Relaxed structures: Fe4Co3Pt

Biaxial strain was applied to Fe4Co3Pt in the (100) plane. Positive strain is tensile. The atoms and the rest of the lattice relaxed, so that the only stress is the imposed one.

Fe4Co3Pt (P4/mmm), -2% biaxial strain in the (100) plane, spin-polarized, relaxed in PBE (VASP):
{"group": "Pmmm", "cell": {"a": 2.822, "b": 5.703, "c": 6.033}, "sites": [["Co", "1d", 0.5, 0, 0.5], ["Co", "1f", 0.5, 0.5, 0], ["Co", "1h", 0.5, 0.5, 0.5], ["Fe", "4u", 0, 0.262, 0.2641], ["Pt", "1b", 0.5, 0, 0]]}

Fe4Co3Pt (P4/mmm), -1% biaxial strain in the (100) plane, spin-polarized, relaxed in PBE (VASP):
{"group": "Pmmm", "cell": {"a": 2.851, "b": 5.761, "c": 5.92}, "sites": [["Co", "1d", 0.5, 0, 0.5], ["Co", "1f", 0.5, 0.5, 0], ["Co", "1h", 0.5, 0.5, 0.5], ["Fe", "4u", 0, 0.2629, 0.2636], ["Pt", "1b", 0.5, 0, 0]]}

Fe4Co3Pt (P4/mmm), +1% biaxial strain in the (100) plane, spin-polarized, relaxed in PBE (VASP):
{"group": "Pmmm", "cell": {"a": 2.909, "b": 5.732, "c": 5.877}, "sites": [["Co", "1d", 0.5, 0, 0.5], ["Co", "1f", 0.5, 0.5, 0], ["Co", "1h", 0.5, 0.5, 0.5], ["Fe", "4u", 0, 0.2629, 0.2635], ["Pt", "1b", 0.5, 0, 0]]}

Fe4Co3Pt (P4/mmm), +2% biaxial strain in the (100) plane, spin-polarized, relaxed in PBE (VASP):
{"group": "Pmmm", "cell": {"a": 2.937, "b": 5.655, "c": 5.935}, "sites": [["Co", "1d", 0.5, 0, 0.5], ["Co", "1f", 0.5, 0.5, 0], ["Co", "1h", 0.5, 0.5, 0.5], ["Fe", "4u", 0, 0.2624, 0.2635], ["Pt", "1b", 0.5, 0, 0]]}

Fe4Co3Pt (P4/mmm), +2% biaxial strain in the (100) plane, other dimensions held, spin-polarized, relaxed in PBE (VASP):
{"group": "Pmmm", "cell": {"a": 2.937, "b": 5.819, "c": 5.935}, "sites": [["Co", "1d", 0.5, 0, 0.5], ["Co", "1f", 0.5, 0.5, 0], ["Co", "1h", 0.5, 0.5, 0.5], ["Fe", "4u", 0, 0.2628, 0.2632], ["Pt", "1b", 0.5, 0, 0]]}
